Relaxed structures: Mg2TiSiO6

In Mg2TiSiO6, every Ti atom was replaced by Ge, Zr or Sn. Each began in the structure of Mg2TiSiO6, and the atoms and the lattice relaxed within its symmetry.

Mg2TiSiO6 (R3), relaxed in PBE+U (VASP):
{"group": "R3", "cell": {"a": 4.98, "c": 13.735}, "sites": [["Mg", "3a", 0, 0, 0.3565], ["Mg", "3a", 0, 0, 0.6386], ["O", "9b", 0.0048, 0.2913, 0.7585], ["O", "9b", 0.0061, 0.6252, 0.5781], ["Si", "3a", 0, 0, 0.8462], ["Ti", "3a", 0, 0, 0.1491]]}

Mg2GeSiO6 (R3), relaxed in PBE+U (VASP):
{"group": "R3", "cell": {"a": 4.911, "c": 13.776}, "sites": [["Ge", "3a", 0, 0, 0.1544], ["Mg", "3a", 0, 0, 0.3585], ["Mg", "3a", 0, 0, 0.6387], ["O", "9b", 0.001, 0.6244, 0.5765], ["O", "9b", 0.0159, 0.3012, 0.7584], ["Si", "3a", 0, 0, 0.8436]]}

Mg2GeSiO6 (R3), relaxed in r2SCAN+rVV10 (VASP):
{"group": "R3", "cell": {"a": 4.842, "c": 13.561}, "sites": [["Ge", "3a", 0, 0, 0.8458], ["Mg", "3a", 0, 0, 0.3601], ["Mg", "3a", 0, 0, 0.6426], ["O", "9b", 0.0001, 0.6249, 0.4233], ["O", "9b", 0.0468, 0.3641, 0.9085], ["Si", "3a", 0, 0, 0.1561]]}

Mg2ZrSiO6 (R3), relaxed in r2SCAN (VASP):
{"group": "R3", "cell": {"a": 5.069, "c": 13.348}, "sites": [["Mg", "3a", 0, 0, 0.3622], ["Mg", "3a", 0, 0, 0.6471], ["O", "9b", 0.0276, 0.2928, 0.2405], ["O", "9b", 0.0567, 0.7122, 0.7513], ["Si", "3a", 0, 0, 0.1509], ["Zr", "3a", 0, 0, 0.8643]]}

Mg2ZrSiO6 (R3), relaxed in PBE+U (VASP):
{"group": "R3", "cell": {"a": 5.112, "c": 13.562}, "sites": [["Mg", "3a", 0, 0, 0.3539], ["Mg", "3a", 0, 0, 0.6378], ["O", "9b", 0.0109, 0.6218, 0.5813], ["O", "9b", 0.0651, 0.375, 0.426], ["Si", "3a", 0, 0, 0.8489], ["Zr", "3a", 0, 0, 0.1376]]}

Mg2ZrSiO6 (R3), relaxed in r2SCAN+rVV10 (VASP):
{"group": "R3", "cell": {"a": 5.061, "c": 13.277}, "sites": [["Mg", "3a", 0, 0, 0.3627], ["Mg", "3a", 0, 0, 0.6474], ["O", "9b", 0.0289, 0.2934, 0.2404], ["O", "9b", 0.0568, 0.7125, 0.7509], ["Si", "3a", 0, 0, 0.1507], ["Zr", "3a", 0, 0, 0.8653]]}

Mg2SnSiO6 (R3), relaxed in PBE+U (VASP):
{"group": "R3", "cell": {"a": 5.084, "c": 13.784}, "sites": [["Mg", "3a", 0, 0, 0.3612], ["Mg", "3a", 0, 0, 0.6426], ["O", "9b", 0.0125, 0.2876, 0.2427], ["O", "9b", 0.0505, 0.7041, 0.7539], ["Si", "3a", 0, 0, 0.1538], ["Sn", "3a", 0, 0, 0.8525]]}

Mg2SnSiO6 (R3), relaxed in r2SCAN+rVV10 (VASP):
{"group": "R3", "cell": {"a": 5.017, "c": 13.55}, "sites": [["Mg", "3a", 0, 0, 0.3608], ["Mg", "3a", 0, 0, 0.644], ["O", "9b", 0.0139, 0.289, 0.2427], ["O", "9b", 0.05, 0.7047, 0.7535], ["Si", "3a", 0, 0, 0.1534], ["Sn", "3a", 0, 0, 0.8534]]}

Mg2ZrSiO6 (R3), held on the lattice of Mg2TiSiO6, relaxed in r2SCAN (VASP):
{"group": "R3", "cell": {"a": 4.915, "c": 13.548}, "sites": [["Mg", "3a", 0, 0, 0.3604], ["Mg", "3a", 0, 0, 0.6508], ["O", "9b", 0.0346, 0.4043, 0.9067], ["O", "9b", 0.0535, 0.7103, 0.7513], ["Si", "3a", 0, 0, 0.1508], ["Zr", "3a", 0, 0, 0.864]]}

Mg2ZrSiO6 (R3), held on the lattice of Mg2TiSiO6, relaxed in PBE (GPAW):
{"group": "R3", "cell": {"a": 4.97, "c": 13.733}, "sites": [["Mg", "3a", 0, 0, 0.3507], ["Mg", "3a", 0, 0, 0.6393], ["O", "9b", 0.0089, 0.6234, 0.5814], ["O", "9b", 0.0653, 0.3699, 0.4262], ["Si", "3a", 0, 0, 0.8489], ["Zr", "3a", 0, 0, 0.1384]]}

Mg2ZrSiO6 (R3), held on the lattice of Mg2TiSiO6, relaxed in PBE+U (VASP):
{"group": "R3", "cell": {"a": 4.98, "c": 13.735}, "sites": [["Mg", "3a", 0, 0, 0.3507], ["Mg", "3a", 0, 0, 0.6392], ["O", "9b", 0.01, 0.6233, 0.5814], ["O", "9b", 0.0673, 0.3701, 0.4263], ["Si", "3a", 0, 0, 0.849], ["Zr", "3a", 0, 0, 0.1379]]}

Mg2ZrSiO6 (R3), held on the lattice of Mg2TiSiO6, relaxed in r2SCAN+rVV10 (VASP):
{"group": "R3", "cell": {"a": 4.908, "c": 13.502}, "sites": [["Mg", "3a", 0, 0, 0.349], ["Mg", "3a", 0, 0, 0.6394], ["O", "9b", 0.0097, 0.6228, 0.5823], ["O", "9b", 0.0716, 0.3674, 0.4267], ["Si", "3a", 0, 0, 0.8494], ["Zr", "3a", 0, 0, 0.1354]]}
